Relaxed structures: Mn2PdZn

Biaxial strain was applied to Mn2PdZn in the (001) plane. Positive strain is tensile. The atoms and the rest of the lattice relaxed, so that the only stress is the imposed one.

Mn2PdZn (P4/mmm), spin-polarized, unstable to distortion according to a learned potential, relaxed in PBE (VASP):
{"group": "P4/mmm", "cell": {"a": 3.164, "c": 5.825}, "sites": [["Mn", "2g", 0, 0, 0.2461], ["Pd", "1d", 0.5, 0.5, 0.5], ["Zn", "1c", 0.5, 0.5, 0]]}

Mn2PdZn (P4/mmm), -0.5% biaxial strain in the (001) plane, spin-polarized, relaxed in PBE (VASP):
{"group": "P4/mmm", "cell": {"a": 3.148, "c": 5.879}, "sites": [["Mn", "2g", 0, 0, 0.2461], ["Pd", "1d", 0.5, 0.5, 0.5], ["Zn", "1c", 0.5, 0.5, 0]]}

Mn2PdZn (P4/mmm), +0.5% biaxial strain in the (001) plane, spin-polarized, relaxed in PBE (VASP):
{"group": "P4/mmm", "cell": {"a": 3.18, "c": 5.775}, "sites": [["Mn", "2g", 0, 0, 0.2461], ["Pd", "1d", 0.5, 0.5, 0.5], ["Zn", "1c", 0.5, 0.5, 0]]}

Mn2PdZn (P4/mmm), +1% biaxial strain in the (001) plane, spin-polarized, relaxed in PBE (VASP):
{"group": "P4/mmm", "cell": {"a": 3.196, "c": 5.728}, "sites": [["Mn", "2g", 0, 0, 0.2461], ["Pd", "1d", 0.5, 0.5, 0.5], ["Zn", "1c", 0.5, 0.5, 0]]}

Mn2PdZn (P4/mmm), +1% biaxial strain in the (001) plane, other dimensions held, spin-polarized, relaxed in PBE (VASP):
{"group": "P4/mmm", "cell": {"a": 3.196, "c": 5.825}, "sites": [["Mn", "2g", 0, 0, 0.2472], ["Pd", "1d", 0.5, 0.5, 0.5], ["Zn", "1c", 0.5, 0.5, 0]]}
